Relaxed structures: CaBi

Films of CaBi with (110) faces were cut to different thicknesses. Each has the bulk's composition, and bare surfaces. The in-plane lattice was held at the bulk's, and all atoms relaxed.

CaBi (P4/mmm), relaxed in BEEF-vdW (VASP):
{"group": "P4/mmm", "cell": {"a": 3.816, "c": 4.425}, "sites": [["Bi", "1d", 0.5, 0.5, 0.5], ["Ca", "1a", 0, 0, 0]]}

CaBi (P4/mmm), relaxed in r2SCAN+D3(BJ) (our DFT code):
{"group": "P4/mmm", "cell": {"a": 3.719, "c": 4.322}, "sites": [["Bi", "1d", 0.5, 0.5, 0.5], ["Ca", "1a", 0, 0, 0]]}

The (110) surface of CaBi (P4/mmm), 5.2 Å film, relaxed in r2SCAN (our DFT code):
4
Lattice="4.3569 0 0 0 5.3069 0 0 0 15.6195" pbc="T T F"
Bi 2.178 0 6.342
Ca 0 2.653 6.448
Ca 0 0 9.172
Bi 2.178 2.653 9.278

The (110) surface of CaBi (P4/mmm), 5.2 Å film, relaxed in PBEsol (our DFT code):
4
Lattice="4.325 0 0 0 5.2389 0 0 0 15.6195" pbc="T T F"
Ca 0 2.619 6.433
Bi 2.163 0 6.539
Bi 2.163 2.619 9.081
Ca 0 0 9.186

The (110) surface of CaBi (P4/mmm), 5.2 Å film, relaxed in BEEF-vdW (VASP):
4
Lattice="4.4251 0 0 0 5.3971 0 0 0 15.6195" pbc="T T F"
Bi 2.213 0 6.316
Ca 0 2.699 6.433
Ca 0 0 9.186
Bi 2.213 2.699 9.304

The (110) surface of CaBi (P4/mmm), 5.2 Å film, relaxed in r2SCAN+D3(BJ) (our DFT code):
4
Lattice="4.3226 0 0 0 5.2599 0 0 0 15.6195" pbc="T T F"
Bi 2.161 0 6.322
Ca 0 2.63 6.444
Ca 0 0 9.176
Bi 2.161 2.63 9.298

The (110) surface of CaBi (P4/mmm), 7.9 Å film, relaxed in r2SCAN (our DFT code):
6
Lattice="4.3569 0 0 0 5.3069 0 0 0 18.2389" pbc="T T F"
Ca 0 2.653 6.444
Bi 2.178 0 6.598
Ca 0 0 9.119
Bi 2.178 2.653 9.119
Bi 2.178 0 11.641
Ca 0 2.653 11.795

The (110) surface of CaBi (P4/mmm), 7.9 Å film, relaxed in PBEsol (our DFT code):
6
Lattice="4.325 0 0 0 5.2389 0 0 0 18.2389" pbc="T T F"
Ca 0 2.619 6.457
Bi 2.163 0 6.646
Ca 0 0 9.119
Bi 2.163 2.619 9.119
Bi 2.163 0 11.593
Ca 0 2.619 11.782

The (110) surface of CaBi (P4/mmm), 7.9 Å film, relaxed in BEEF-vdW (VASP):
6
Lattice="4.4251 0 0 0 5.3971 0 0 0 18.2389" pbc="T T F"
Ca 0 2.699 6.4
Bi 2.213 0 6.557
Ca 0 0 9.119
Bi 2.213 2.699 9.119
Bi 2.213 0 11.682
Ca 0 2.699 11.839

The (110) surface of CaBi (P4/mmm), 7.9 Å film, relaxed in r2SCAN+D3(BJ) (our DFT code):
6
Lattice="4.3226 0 0 0 5.2599 0 0 0 18.2389" pbc="T T F"
Ca 0 2.63 6.42
Bi 2.161 0 6.564
Ca 0 0 9.119
Bi 2.161 2.63 9.119
Bi 2.161 0 11.675
Ca 0 2.63 11.819

The (110) surface of CaBi (P4/mmm), 10.5 Å film, relaxed in r2SCAN (our DFT code):
8
Lattice="4.3569 0 0 0 5.3069 0 0 0 20.8584" pbc="T T F"
Ca 0 2.653 6.421
Bi 2.178 0 6.519
Ca 0 0 9.023
Bi 2.178 2.653 9.248
Bi 2.178 0 11.611
Ca 0 2.653 11.835
Bi 2.178 2.653 14.34
Ca 0 0 14.438

The (110) surface of CaBi (P4/mmm), 10.5 Å film, relaxed in PBEsol (our DFT code):
8
Lattice="4.325 0 0 0 5.2389 0 0 0 20.8584" pbc="T T F"
Ca 0 2.619 6.456
Bi 2.163 0 6.573
Ca 0 0 9.057
Bi 2.163 2.619 9.234
Bi 2.163 0 11.625
Ca 0 2.619 11.801
Bi 2.163 2.619 14.285
Ca 0 0 14.403

The (110) surface of CaBi (P4/mmm), 10.5 Å film, relaxed in BEEF-vdW (VASP):
8
Lattice="4.4251 0 0 0 5.3971 0 0 0 20.8584" pbc="T T F"
Bi 2.213 0 6.442
Ca 0 2.699 6.354
Ca 0 0 9.003
Bi 2.213 2.699 9.214
Bi 2.213 0 11.645
Ca 0 2.699 11.855
Bi 2.213 2.699 14.417
Ca 0 0 14.504

The (110) surface of CaBi (P4/mmm), 10.5 Å film, relaxed in r2SCAN+D3(BJ) (our DFT code):
8
Lattice="4.3226 0 0 0 5.2599 0 0 0 20.8584" pbc="T T F"
Ca 0 2.63 6.421
Bi 2.161 0 6.522
Ca 0 0 9.03
Bi 2.161 2.63 9.246
Bi 2.161 0 11.612
Ca 0 2.63 11.828
Bi 2.161 2.63 14.336
Ca 0 0 14.437

The (110) surface of CaBi (P4/mmm), 13.1 Å film, relaxed in r2SCAN (our DFT code):
10
Lattice="4.3569 0 0 0 5.3069 0 0 0 23.4779" pbc="T T F"
Bi 2.178 0 6.407
Ca 0 2.653 6.379
Ca 0 0 9.012
Bi 2.178 2.653 9.221
Bi 2.178 0 11.739
Ca 0 2.653 11.739
Bi 2.178 2.653 14.257
Ca 0 0 14.466
Bi 2.178 0 17.071
Ca 0 2.653 17.099

The (110) surface of CaBi (P4/mmm), 13.1 Å film, relaxed in PBEsol (our DFT code):
10
Lattice="4.325 0 0 0 5.2389 0 0 0 23.4779" pbc="T T F"
Ca 0 2.619 6.442
Bi 2.163 0 6.505
Ca 0 0 9.066
Bi 2.163 2.619 9.23
Bi 2.163 0 11.739
Ca 0 2.619 11.739
Bi 2.163 2.619 14.248
Ca 0 0 14.412
Bi 2.163 0 16.973
Ca 0 2.619 17.035

The (110) surface of CaBi (P4/mmm), 13.1 Å film, relaxed in BEEF-vdW (VASP):
10
Lattice="4.4251 0 0 0 5.3971 0 0 0 23.4779" pbc="T T F"
Bi 2.213 0 6.299
Ca 0 2.699 6.287
Ca 0 0 8.959
Bi 2.213 2.699 9.174
Bi 2.213 0 11.739
Ca 0 2.699 11.739
Bi 2.213 2.699 14.303
Ca 0 0 14.519
Bi 2.213 0 17.179
Ca 0 2.699 17.191

The (110) surface of CaBi (P4/mmm), 13.1 Å film, relaxed in r2SCAN+D3(BJ) (our DFT code):
10
Lattice="4.3226 0 0 0 5.2599 0 0 0 23.4779" pbc="T T F"
Bi 2.161 0 6.419
Ca 0 2.63 6.391
Ca 0 0 9.026
Bi 2.161 2.63 9.231
Bi 2.161 0 11.739
Ca 0 2.63 11.739
Bi 2.161 2.63 14.247
Ca 0 0 14.452
Bi 2.161 0 17.059
Ca 0 2.63 17.087
